Relaxed structures from a DFT study of interstitial As in Ta3N5 (Cmcm)

They can include metastable forms and reference structures, such as a clean host or a free molecule. Learned potentials proposed many of the starting structures, and made any amorphous part.

A periodic cell (AsN50Ta30, charge -3), relaxed in r2SCAN:
81
Lattice="0 -10.2616 0 0 0 10.2984 -9.6807 -5.1308 0" pbc="T T T"
Ta -5.787 -6.523 0.545
Ta -7.713 -11.654 0.606
Ta -3.824 -11.627 0.619
N -7.689 -7.182 0.624
Ta -1.922 -6.514 0.626
N -5.778 -12.247 0.713
N -3.862 -7.113 0.736
N -9.667 -12.226 0.757
Ta -9.592 -6.442 0.81
N -1.896 -1.965 0.767
N -7.674 -9.802 1.19
N -3.851 -9.775 1.208
N -0.342 -9.698 1.161
N -5.731 -4.658 1.184
N -2.005 -4.663 1.223
N -7.703 -12.574 2.541
N -5.79 -7.619 2.524
N -0.007 -2.697 2.522
N -3.887 -2.363 2.541
Ta -9.614 -13.367 2.595
Ta -7.737 -8.298 2.567
Ta -3.866 -8.229 2.576
N -1.942 -7.494 2.572
Ta -5.774 -3.095 2.573
Ta -1.944 -3.132 2.565
As -8.026 -5.307 2.891
N -7.689 -9.832 3.894
N -3.859 -9.773 3.906
N -1.978 -4.657 3.925
N -5.455 -4.574 3.925
N -0.494 -9.686 4.042
N -1.923 -1.975 4.341
N -9.678 -12.21 4.37
N -5.783 -12.236 4.392
N -3.914 -7.095 4.371
Ta -5.892 -6.433 4.374
Ta -7.73 -11.63 4.529
Ta -3.838 -11.616 4.536
N -7.75 -7.34 4.473
Ta -9.639 -6.466 4.521
Ta -1.962 -6.516 4.515
Ta -3.894 -8.863 5.746
Ta -1.931 -3.761 5.742
Ta -7.759 -8.895 5.802
Ta -0.056 -8.899 5.769
Ta -5.797 -3.763 5.766
N -7.742 -13.501 5.861
N -5.809 -8.343 5.927
N -1.975 -8.223 5.935
N -0.015 -3.172 5.938
N -3.836 -3.128 5.931
N -5.912 -5.641 6.286
N -7.767 -10.809 6.361
N -3.837 -10.724 6.362
N -9.573 -5.623 6.38
N -1.948 -5.587 6.375
N -5.791 -12.974 7.7
N -9.679 -12.934 7.726
Ta -7.733 -12.302 7.705
Ta -3.829 -12.277 7.723
N -7.738 -7.867 7.717
N -3.874 -7.786 7.702
Ta -5.786 -7.146 7.666
Ta -1.916 -7.124 7.722
N -1.914 -2.654 7.747
Ta -9.652 -7.137 7.757
N -7.7 -10.785 9.039
N -5.772 -5.613 9.022
N -3.846 -10.734 9.054
N -9.575 -5.65 9.134
N -1.914 -5.593 9.071
N -7.739 -13.465 9.543
N -9.669 -8.339 9.536
N -5.784 -8.308 9.48
N -1.951 -8.268 9.496
N -3.851 -3.145 9.52
Ta -7.753 -8.907 9.647
Ta -3.874 -8.89 9.665
Ta -0.03 -8.919 9.663
Ta -5.8 -3.76 9.669
Ta -1.917 -3.752 9.693

A periodic cell (AsN50Ta30, charge -1), relaxed in r2SCAN:
81
Lattice="0 -10.2616 0 0 0 10.2984 -9.6807 -5.1308 0" pbc="T T T"
Ta -7.74 -11.608 0.597
Ta -3.889 -11.615 0.621
Ta -5.787 -6.481 0.599
Ta -1.923 -6.469 0.631
Ta -0.006 -1.35 0.637
N -7.734 -7.066 0.731
N -3.865 -7.09 0.75
N -1.962 -1.951 0.733
N -5.82 -12.222 0.773
N 0.001 -7.05 0.791
N -3.895 -9.763 1.229
N -7.688 -9.748 1.175
N -0.012 -9.745 1.223
N -5.799 -4.64 1.218
N -1.93 -4.62 1.244
Ta -7.718 -8.171 2.521
N -0.037 -2.196 2.512
N -7.745 -12.736 2.588
Ta -3.885 -8.236 2.575
Ta -0.026 -8.243 2.596
N -5.781 -7.486 2.554
N -1.956 -7.549 2.584
Ta -5.816 -3.125 2.574
Ta -1.953 -3.062 2.562
N -3.865 -2.417 2.561
As -9.176 -9.895 3.645
N -7.153 -9.797 3.852
N -3.861 -9.78 3.93
N -0.062 -9.793 3.917
N -5.803 -4.665 3.921
N -2.012 -4.659 3.948
N -5.772 -12.286 4.391
N -7.771 -7.104 4.368
N -3.89 -7.115 4.408
N -1.949 -1.99 4.394
Ta -7.716 -11.674 4.508
Ta -3.874 -11.63 4.548
N -0.057 -7.256 4.463
Ta -5.829 -6.517 4.542
Ta -0.024 -1.345 4.535
Ta -1.971 -6.544 4.575
Ta -7.837 -8.93 5.678
Ta -3.923 -8.897 5.774
Ta -0.026 -8.883 5.795
Ta -5.806 -3.769 5.763
Ta -1.96 -3.764 5.805
N -7.739 -13.431 5.898
N -5.832 -8.285 5.914
N -3.88 -3.159 5.941
N -1.973 -8.311 5.955
N -0.075 -3.115 6.002
N -7.758 -10.756 6.361
N -3.915 -10.748 6.381
N -9.663 -5.619 6.376
N -5.823 -5.619 6.373
N -1.945 -5.625 6.397
N -5.821 -12.966 7.727
Ta -7.746 -12.269 7.699
Ta -3.882 -12.271 7.744
N -7.759 -7.842 7.701
N -3.887 -7.823 7.734
N -0.007 -7.82 7.72
Ta -5.824 -7.164 7.703
Ta -1.941 -7.151 7.742
Ta -9.67 -7.135 7.74
N -1.965 -2.681 7.767
N -7.755 -10.738 9.053
N -3.885 -10.728 9.076
N -5.819 -5.597 9.054
N -1.949 -5.597 9.087
N -0.019 -0.435 9.055
N -7.756 -13.402 9.544
N -5.811 -8.278 9.527
Ta -7.753 -8.881 9.648
N -1.941 -8.274 9.552
N -3.895 -3.154 9.552
N -0.007 -3.135 9.553
Ta -3.884 -8.87 9.681
Ta -0.009 -8.883 9.686
Ta -5.832 -3.754 9.666
Ta -1.953 -3.736 9.677

A periodic cell (AsN50Ta30, charge +1), relaxed in r2SCAN:
81
Lattice="0 -10.2616 0 0 0 10.2984 -9.6807 -5.1308 0" pbc="T T T"
Ta -3.861 -11.654 0.616
Ta -7.774 -11.616 0.593
Ta -5.808 -6.575 0.601
Ta -1.94 -6.525 0.616
Ta -0.014 -1.398 0.596
N -5.825 -12.229 0.74
N -7.765 -7.158 0.694
N -0.013 -7.129 0.729
N -3.874 -7.131 0.773
N -1.942 -1.997 0.752
N -9.641 -14.929 1.218
N -7.782 -9.776 1.204
N -3.858 -9.809 1.218
N -1.952 -4.671 1.222
N -5.831 -4.667 1.251
Ta -9.666 -13.338 2.569
Ta -5.889 -13.188 2.563
N -7.798 -12.388 2.564
Ta -7.778 -8.304 2.571
Ta -3.88 -8.289 2.567
N -5.814 -7.685 2.571
N -1.909 -7.592 2.57
As -7.296 -5.027 2.582
Ta -1.951 -3.134 2.57
N -3.873 -2.425 2.571
N -0.005 -2.437 2.571
N -9.648 -14.934 3.923
N -7.804 -9.778 3.938
N -3.848 -9.811 3.928
N -5.822 -4.676 3.897
N -1.937 -4.673 3.921
N -5.831 -12.233 4.394
N -3.873 -7.134 4.368
N -0.013 -7.137 4.411
N -1.944 -2.002 4.392
Ta -3.868 -11.658 4.524
N -7.764 -7.168 4.45
Ta -1.943 -6.524 4.528
Ta -0.017 -1.4 4.547
Ta -7.776 -11.614 4.552
Ta -5.807 -6.582 4.554
Ta -7.767 -8.892 5.79
Ta -3.867 -8.926 5.764
Ta -0.007 -8.916 5.774
Ta -5.819 -3.776 5.806
Ta -1.953 -3.796 5.762
N -7.747 -13.444 5.912
N -5.801 -8.299 5.904
N -1.941 -8.321 5.913
N -3.891 -3.191 5.898
N -0.022 -3.193 5.93
N -7.726 -10.751 6.391
N -3.889 -10.773 6.373
N -5.797 -5.637 6.364
N -1.958 -5.643 6.37
N -0.029 -0.507 6.375
N -5.815 -13.02 7.721
Ta -7.757 -12.287 7.724
Ta -3.857 -12.293 7.718
N -3.874 -7.858 7.724
N -7.746 -7.828 7.721
N -0.003 -7.848 7.721
Ta -5.792 -7.167 7.724
Ta -1.94 -7.17 7.722
N -1.959 -2.718 7.719
Ta -0.015 -2.037 7.722
N -7.762 -10.746 9.042
N -3.875 -10.771 9.065
N -5.789 -5.636 9.082
N -1.944 -5.64 9.07
N -0.031 -0.502 9.062
N -7.747 -13.437 9.531
N -5.804 -8.3 9.542
N -1.943 -8.32 9.534
N -3.89 -3.189 9.543
N -0.024 -3.186 9.518
Ta -5.819 -3.771 9.624
Ta -7.768 -8.891 9.65
Ta -3.871 -8.923 9.671
Ta -0.012 -8.913 9.662
Ta -1.955 -3.793 9.677

A periodic cell (AsN50Ta30, charge +3), relaxed in r2SCAN:
81
Lattice="0 -10.2616 0 0 0 10.2984 -9.6807 -5.1308 0" pbc="T T T"
Ta -7.728 -11.634 0.629
Ta -3.891 -11.612 0.611
Ta -9.675 -6.49 0.603
Ta -5.78 -6.478 0.604
Ta -1.944 -6.503 0.624
N -0.002 -7.113 0.73
N -5.811 -12.226 0.754
N -7.735 -7.073 0.763
N -3.868 -7.097 0.758
N -1.94 -1.947 0.763
N -3.888 -9.768 1.222
N -0.003 -9.778 1.215
N -5.803 -4.638 1.221
N -7.679 -9.757 1.253
N -1.988 -4.632 1.254
Ta -0.01 -8.293 2.523
Ta -7.701 -8.155 2.513
Ta -1.987 -3.029 2.515
N -7.75 -12.688 2.582
Ta -3.863 -8.25 2.557
N -1.932 -7.571 2.59
N -5.793 -7.544 2.578
Ta -5.835 -3.117 2.554
N -3.89 -2.413 2.567
N 0 -2.392 2.571
As -9.676 -10.409 3.144
N -3.851 -9.759 3.942
N -5.818 -4.628 3.938
N -9.666 -14.865 3.968
N -8.076 -9.773 3.952
N -1.593 -4.645 3.95
N -9.677 -12.05 4.307
N -5.777 -12.207 4.379
N -7.75 -7.129 4.389
N -3.906 -7.072 4.385
N -1.934 -2.001 4.382
Ta -3.844 -11.613 4.532
Ta -9.679 -6.505 4.517
Ta -5.835 -6.482 4.531
Ta -7.635 -11.7 4.668
Ta -2.044 -6.576 4.664
Ta -9.68 -14.067 5.81
Ta -3.896 -8.903 5.789
Ta -5.786 -3.773 5.782
Ta -1.929 -3.71 5.848
N -7.755 -13.369 5.892
Ta -7.753 -8.836 5.851
N -5.811 -8.285 5.899
N -9.679 -8.226 5.935
N -1.915 -8.243 5.884
N -3.865 -3.152 5.9
N -7.591 -10.708 6.398
N -3.852 -10.739 6.381
N -5.839 -5.606 6.381
N -2.086 -5.581 6.393
N -0.008 -0.466 6.395
N -5.805 -12.958 7.721
N -9.676 -12.923 7.732
Ta -3.88 -12.267 7.737
N -7.741 -7.836 7.726
N -3.864 -7.825 7.713
Ta -5.778 -7.135 7.736
N -1.933 -2.716 7.728
Ta -7.727 -12.25 7.771
Ta -9.67 -7.136 7.764
Ta -1.931 -7.118 7.772
N -7.766 -10.728 9.092
N -3.876 -10.737 9.069
N -9.679 -5.599 9.071
N -5.789 -5.604 9.068
N -1.912 -5.599 9.091
N -7.737 -13.404 9.541
N -5.807 -8.279 9.533
N -1.942 -8.276 9.536
N -3.868 -3.149 9.541
N -9.676 -8.278 9.555
Ta -7.736 -8.883 9.69
Ta -3.881 -8.887 9.674
Ta 0 -8.862 9.658
Ta -5.801 -3.752 9.671
Ta -1.945 -3.75 9.689

A periodic cell (AsN50Ta30, charge -2, atomic moments summing to 0.8 μB), relaxed in r2SCAN:
81
Lattice="0 -10.2616 0 0 0 10.2984 -9.6807 -5.1308 0" pbc="T T T"
Ta -7.703 -11.644 0.59
Ta -3.828 -11.626 0.621
Ta -5.805 -6.515 0.568
Ta -1.949 -6.505 0.593
N -5.772 -12.252 0.73
N -9.669 -12.182 0.728
N -7.709 -7.134 0.697
N -3.873 -7.108 0.742
Ta -9.626 -6.422 0.77
N -1.91 -1.972 0.776
N -0.4 -9.665 1.127
N -7.657 -9.791 1.197
N -3.862 -9.769 1.213
N -5.833 -4.66 1.217
N -2.009 -4.661 1.215
Ta -9.656 -13.272 2.516
N -7.703 -12.516 2.535
Ta -7.744 -8.335 2.587
Ta -3.888 -8.224 2.57
N -5.814 -7.572 2.553
N -1.949 -7.493 2.557
Ta -5.793 -3.085 2.583
Ta -1.947 -3.148 2.562
N -0.005 -2.668 2.568
N -3.886 -2.387 2.566
As -8.173 -5.176 2.8
N -7.717 -9.832 3.914
N -3.867 -9.78 3.908
N -0.148 -9.775 3.89
N -1.972 -4.666 3.926
N -5.514 -4.608 3.944
N -9.671 -12.245 4.367
N -5.79 -12.243 4.402
N -3.891 -7.113 4.387
N -1.924 -1.981 4.372
Ta -7.73 -11.642 4.531
Ta -3.838 -11.629 4.526
N -7.72 -7.318 4.497
Ta -9.631 -6.566 4.502
Ta -5.834 -6.482 4.451
Ta -1.948 -6.526 4.51
Ta -9.679 -14.039 5.79
Ta -7.74 -8.9 5.826
Ta -3.877 -8.893 5.755
Ta -5.774 -3.775 5.767
Ta -1.93 -3.768 5.751
N -7.723 -13.495 5.884
N -5.798 -8.338 5.935
N -1.932 -8.296 5.889
N -0.01 -3.183 5.929
N -3.837 -3.142 5.934
N -5.876 -5.638 6.33
N -7.756 -10.806 6.366
N -3.839 -10.741 6.369
N -9.631 -5.64 6.351
N -1.935 -5.615 6.36
N -9.673 -12.965 7.689
N -5.788 -12.97 7.721
Ta -7.722 -12.3 7.709
Ta -3.837 -12.281 7.73
N -7.743 -7.857 7.718
N -3.862 -7.798 7.693
Ta -5.779 -7.152 7.688
Ta -1.919 -7.134 7.695
N -1.917 -2.683 7.741
Ta -9.66 -7.139 7.754
N -7.707 -10.752 9.037
N -5.767 -5.609 9.041
N -1.901 -5.594 9.048
N -3.852 -10.738 9.066
N -9.59 -5.632 9.103
N -7.744 -13.44 9.543
N -5.793 -8.299 9.494
N -1.961 -8.252 9.488
N -3.854 -3.157 9.534
Ta -0.044 -8.909 9.64
N -9.669 -8.296 9.561
Ta -7.749 -8.891 9.665
Ta -3.874 -8.887 9.667
Ta -5.807 -3.757 9.672
Ta -1.916 -3.748 9.684

A periodic cell (AsN50Ta30, atomic moments summing to 0.6 μB), relaxed in r2SCAN:
81
Lattice="0 -10.2616 0 0 0 10.2984 -9.6807 -5.1308 0" pbc="T T T"
Ta -7.741 -11.613 0.602
Ta -3.886 -11.613 0.62
Ta -5.777 -6.476 0.607
Ta -1.92 -6.473 0.632
Ta -0.012 -1.352 0.625
N -7.732 -7.059 0.73
N -1.96 -1.956 0.738
N -9.677 -12.196 0.778
N -5.817 -12.22 0.778
N -3.861 -7.089 0.756
N -3.891 -9.764 1.232
N -7.703 -9.745 1.202
N -0.025 -9.75 1.214
N -5.795 -4.633 1.222
N -1.915 -4.62 1.248
Ta -7.736 -8.112 2.524
N -0.037 -2.169 2.521
N -7.752 -12.751 2.588
Ta -0.026 -8.262 2.597
Ta -3.88 -8.233 2.574
N -5.783 -7.486 2.563
N -1.949 -7.549 2.588
Ta -5.825 -3.117 2.58
Ta -1.956 -3.051 2.571
N -3.864 -2.416 2.573
As -9.231 -10.019 3.311
N -7.329 -9.771 3.875
N -3.869 -9.777 3.933
N -0.042 -9.794 3.92
N -5.805 -4.657 3.927
N -1.982 -4.663 3.947
N -5.796 -12.261 4.393
N -7.768 -7.118 4.382
N -3.89 -7.113 4.413
N -1.95 -1.992 4.405
Ta -7.747 -11.676 4.536
Ta -3.88 -11.628 4.544
N -0.06 -7.264 4.483
Ta -5.82 -6.504 4.54
Ta -0.024 -1.345 4.527
Ta -1.972 -6.539 4.581
Ta -7.771 -8.887 5.784
Ta -3.901 -8.903 5.777
Ta -0.025 -8.881 5.81
Ta -5.81 -3.761 5.767
Ta -1.957 -3.769 5.805
N -7.742 -13.419 5.91
N -5.818 -8.285 5.928
N -3.881 -3.161 5.935
N -0.02 -3.191 5.929
N -1.969 -8.316 5.963
N -7.814 -10.747 6.351
N -3.904 -10.75 6.384
N -9.675 -5.638 6.372
N -5.829 -5.612 6.375
N -1.962 -5.624 6.4
N -5.818 -12.948 7.73
Ta -7.745 -12.269 7.725
Ta -3.879 -12.272 7.739
N -7.751 -7.846 7.705
N -3.884 -7.816 7.741
N -0.004 -7.824 7.723
Ta -5.803 -7.141 7.723
N -1.943 -2.69 7.738
Ta -0.004 -1.997 7.726
Ta -1.942 -7.147 7.752
N -0.002 -0.448 9.043
N -7.739 -10.732 9.061
N -3.881 -10.729 9.079
N -5.801 -5.592 9.06
N -1.941 -5.598 9.09
N -7.75 -13.4 9.544
N -5.811 -8.273 9.535
N -3.882 -3.153 9.544
N -0.002 -3.133 9.549
N -1.938 -8.278 9.553
Ta -7.748 -8.875 9.661
Ta -3.881 -8.873 9.684
Ta -0.008 -8.886 9.684
Ta -5.817 -3.749 9.677
Ta -1.942 -3.74 9.686

A periodic cell (AsN50Ta30, charge +2, atomic moments summing to 0.7 μB), relaxed in r2SCAN:
81
Lattice="0 -10.2616 0 0 0 10.2984 -9.6807 -5.1308 0" pbc="T T T"
Ta -7.765 -11.632 0.602
Ta -3.853 -11.643 0.603
Ta -5.795 -6.598 0.561
Ta -1.937 -6.516 0.612
Ta -0.02 -1.4 0.586
N -5.811 -12.24 0.747
N -7.758 -7.134 0.714
N -0.01 -7.123 0.747
N -3.873 -7.119 0.768
N -1.941 -1.994 0.75
N -9.642 -14.929 1.22
N -7.762 -9.785 1.207
N -3.865 -9.8 1.214
N -1.947 -4.666 1.22
N -5.952 -4.666 1.266
Ta -5.801 -13.203 2.566
N -7.763 -12.532 2.57
Ta -7.772 -8.306 2.57
Ta -3.888 -8.28 2.567
Ta -0.027 -8.212 2.57
N -5.817 -7.639 2.571
N -1.933 -7.588 2.57
As -7.378 -5.097 2.571
Ta -1.929 -3.135 2.57
N -0.001 -2.45 2.571
N -3.859 -2.423 2.572
N -9.631 -14.932 3.921
N -7.772 -9.786 3.936
N -3.856 -9.801 3.931
N -5.968 -4.67 3.881
N -1.936 -4.667 3.923
N -5.813 -12.243 4.391
N -7.758 -7.14 4.428
N -3.873 -7.119 4.372
N -0.011 -7.128 4.394
N -1.942 -1.997 4.392
Ta -7.766 -11.629 4.545
Ta -3.857 -11.645 4.539
Ta -1.939 -6.515 4.533
Ta -5.795 -6.604 4.59
Ta -0.021 -1.402 4.557
Ta -7.769 -8.905 5.789
Ta -3.858 -8.923 5.77
Ta -0.008 -8.911 5.775
Ta -5.827 -3.764 5.808
Ta -1.952 -3.79 5.765
N -7.752 -13.43 5.912
N -5.803 -8.289 5.901
N -1.938 -8.314 5.909
N -3.891 -3.188 5.899
N -0.014 -3.187 5.923
N -7.74 -10.754 6.385
N -3.885 -10.768 6.379
N -5.757 -5.626 6.363
N -1.952 -5.638 6.371
N -0.035 -0.501 6.375
N -5.821 -13.03 7.721
Ta -7.764 -12.289 7.725
Ta -3.853 -12.3 7.719
N -3.874 -7.857 7.723
N -0.005 -7.851 7.722
N -7.739 -7.829 7.72
Ta -5.787 -7.159 7.723
Ta -1.938 -7.165 7.721
N -1.953 -2.715 7.719
Ta -0.006 -2.034 7.722
N -7.759 -10.751 9.052
N -3.875 -10.767 9.061
N -5.762 -5.625 9.079
N -1.941 -5.637 9.07
N -0.028 -0.499 9.062
N -7.751 -13.426 9.535
N -5.806 -8.291 9.543
N -1.941 -8.314 9.537
N -3.891 -3.188 9.543
N -0.016 -3.183 9.521
Ta -5.825 -3.762 9.625
Ta -7.77 -8.904 9.652
Ta -3.862 -8.92 9.666
Ta -0.013 -8.909 9.661
Ta -1.954 -3.789 9.674

A periodic cell (AsN50Ta30, charge +1), relaxed in r2SCAN:
81
Lattice="0 -10.2616 0 0 0 10.2984 -9.6807 -5.1308 0" pbc="T T T"
Ta -3.863 -11.652 0.603
Ta -7.749 -11.6 0.607
Ta -9.677 -6.468 0.62
Ta -1.911 -6.467 0.624
Ta -5.83 -6.432 0.601
N -5.822 -12.234 0.699
N -7.75 -7.073 0.733
N -3.879 -7.04 0.749
N -9.676 -12.205 0.755
N -1.929 -1.946 0.777
N -7.732 -9.74 1.223
N -0.005 -9.746 1.228
N -5.853 -4.594 1.213
N -1.907 -4.622 1.225
N -3.863 -9.746 1.261
N -7.742 -12.642 2.576
As -5.301 -10.114 2.589
Ta -7.734 -8.16 2.576
Ta -0.005 -8.208 2.576
Ta -3.932 -7.987 2.575
N -9.646 -7.531 2.576
N -1.918 -7.485 2.576
N -5.855 -7.229 2.573
Ta -5.837 -3.123 2.579
Ta -1.937 -3.102 2.574
N -3.872 -2.513 2.577
N -9.676 -14.877 3.928
N -7.727 -9.742 3.931
N -3.865 -9.749 3.901
N -5.861 -4.594 3.94
N -1.898 -4.622 3.935
N -9.677 -12.206 4.397
N -7.752 -7.077 4.421
N -3.883 -7.04 4.401
N -1.93 -1.946 4.374
N -5.822 -12.241 4.455
Ta -7.751 -11.6 4.549
Ta -1.915 -6.471 4.532
Ta 0 -1.337 4.536
Ta -3.864 -11.657 4.56
Ta -5.834 -6.43 4.551
Ta -7.743 -8.857 5.779
Ta -0.006 -8.869 5.767
Ta -3.869 -8.849 5.815
Ta -5.824 -3.709 5.797
Ta -1.919 -3.736 5.77
N -7.756 -13.4 5.938
N -9.677 -8.261 5.921
N -5.798 -8.261 5.915
N -1.942 -8.259 5.901
N -3.857 -3.11 5.908
N -7.769 -10.712 6.38
N -3.852 -10.711 6.369
N -5.788 -5.569 6.396
N -1.935 -5.582 6.382
N -0.014 -0.454 6.376
N -5.798 -12.911 7.727
Ta -7.748 -12.242 7.727
Ta -3.844 -12.242 7.728
N -7.735 -7.784 7.725
N -3.864 -7.838 7.726
N -0.011 -7.792 7.726
Ta -9.672 -7.113 7.727
Ta -5.809 -7.1 7.73
Ta -1.909 -7.103 7.725
N -1.928 -2.669 7.731
N -7.752 -10.71 9.069
N -3.851 -10.712 9.087
N -5.804 -5.564 9.053
N -1.924 -5.582 9.068
N -0.005 -0.453 9.075
N -7.758 -13.397 9.521
N -9.677 -8.262 9.536
N -5.798 -8.26 9.538
N -3.858 -3.11 9.55
Ta -3.87 -8.848 9.632
N -1.943 -8.261 9.552
Ta -7.747 -8.858 9.67
Ta -0.01 -8.868 9.684
Ta -5.825 -3.702 9.658
Ta -1.921 -3.737 9.678

A periodic cell (AsN50Ta30, charge +1), relaxed in r2SCAN:
81
Lattice="0 -10.2616 0 0 0 10.2984 -9.6807 -5.1308 0" pbc="T T T"
Ta -7.745 -11.587 0.581
Ta -3.866 -11.649 0.621
Ta -5.801 -6.547 0.593
Ta -1.931 -6.521 0.619
Ta 0 -1.416 0.585
N -9.671 -12.248 0.734
N -5.818 -12.242 0.737
N -7.746 -7.166 0.667
N -3.868 -7.113 0.766
N -1.938 -1.982 0.761
N -9.517 -14.931 1.228
N -7.749 -9.755 1.201
N -3.866 -9.797 1.219
N -5.947 -4.663 1.231
N -1.948 -4.666 1.218
Ta -9.599 -13.271 2.566
Ta -5.917 -13.244 2.566
N -7.755 -12.32 2.561
Ta -7.76 -8.271 2.566
Ta -3.872 -8.26 2.566
N -9.676 -7.58 2.567
N -5.812 -7.591 2.567
N -1.904 -7.59 2.566
As -7.685 -4.988 2.564
Ta -1.96 -3.131 2.567
N -3.895 -2.459 2.568
N -9.568 -14.935 3.904
N -7.748 -9.756 3.934
N -3.858 -9.799 3.919
N -5.905 -4.67 3.903
N -1.933 -4.669 3.918
N -9.669 -12.252 4.396
N -5.823 -12.243 4.393
N -3.866 -7.118 4.369
N -1.94 -1.989 4.377
Ta -3.869 -11.652 4.517
N -7.747 -7.172 4.468
Ta -5.802 -6.546 4.547
Ta -1.933 -6.522 4.518
Ta -0.004 -1.413 4.549
Ta -7.748 -11.583 4.559
Ta -9.671 -14.037 5.78
Ta -7.743 -8.872 5.795
Ta -3.857 -8.92 5.758
Ta -5.815 -3.773 5.785
Ta -1.95 -3.79 5.76
N -7.74 -13.432 5.919
N -5.785 -8.301 5.915
N -1.922 -8.314 5.894
N -3.88 -3.184 5.893
N -0.016 -3.173 5.919
N -3.875 -10.768 6.365
N -7.742 -10.737 6.393
N -5.773 -5.627 6.366
N -1.937 -5.639 6.365
N -0.037 -0.498 6.368
N -9.675 -12.998 7.719
N -5.804 -12.993 7.717
Ta -7.733 -12.283 7.719
Ta -3.856 -12.291 7.717
N -3.849 -7.852 7.72
N -7.74 -7.804 7.719
Ta -5.77 -7.158 7.72
Ta -1.928 -7.162 7.717
N -1.951 -2.723 7.716
Ta -0.015 -2.029 7.718
N -7.743 -10.733 9.035
N -3.865 -10.767 9.069
N -5.752 -5.626 9.07
N -1.924 -5.636 9.066
N -0.056 -0.495 9.065
N -7.739 -13.424 9.513
N -5.788 -8.3 9.524
N -1.924 -8.313 9.546
N -3.881 -3.183 9.542
N -0.017 -3.17 9.522
Ta -9.675 -14.032 9.642
Ta -7.747 -8.875 9.637
Ta -5.817 -3.769 9.642
Ta -3.86 -8.919 9.671
Ta -1.953 -3.789 9.673
